Relaxed structures: MgZn4S5

In MgZn4S5, every S atom was replaced by Se or Te. Each began in the structure of MgZn4S5, and the atoms and the lattice relaxed within its symmetry.

MgZn4Se5 (I-4m2), relaxed in LDA (VASP):
{"group": "I-4m2", "cell": {"a": 3.981, "c": 28.296}, "sites": [["Mg", "2a", 0, 0, 0], ["Se", "2d", 0, 0.5, 0.75], ["Se", "4f", 0, 0.5, 0.1526], ["Se", "4f", 0, 0.5, 0.555], ["Zn", "4e", 0, 0, 0.2013], ["Zn", "4e", 0, 0, 0.3962]]}

MgZn4Se5 (I-4m2), held on the lattice of MgZn4S5, relaxed in r2SCAN (our DFT code):
{"group": "I-4m2", "cell": {"a": 3.845, "c": 27.275}, "sites": [["Mg", "2a", 0, 0, 0], ["Se", "2d", 0, 0.5, 0.75], ["Se", "4f", 0, 0.5, 0.1521], ["Se", "4f", 0, 0.5, 0.5539], ["Zn", "4e", 0, 0, 0.201], ["Zn", "4e", 0, 0, 0.397]]}

MgZn4Se5 (I-4m2), held on the lattice of MgZn4S5, relaxed in PBEsol (our DFT code):
{"group": "I-4m2", "cell": {"a": 3.823, "c": 27.156}, "sites": [["Mg", "2a", 0, 0, 0], ["Se", "2d", 0, 0.5, 0.75], ["Se", "4f", 0, 0.5, 0.1522], ["Se", "4f", 0, 0.5, 0.5543], ["Zn", "4e", 0, 0, 0.2011], ["Zn", "4e", 0, 0, 0.3967]]}

MgZn4Se5 (I-4m2), held on the lattice of MgZn4S5, relaxed in LDA (VASP):
{"group": "I-4m2", "cell": {"a": 3.786, "c": 26.916}, "sites": [["Mg", "2a", 0, 0, 0], ["Se", "2d", 0, 0.5, 0.75], ["Se", "4f", 0, 0.5, 0.1522], ["Se", "4f", 0, 0.5, 0.5543], ["Zn", "4e", 0, 0, 0.2011], ["Zn", "4e", 0, 0, 0.3968]]}
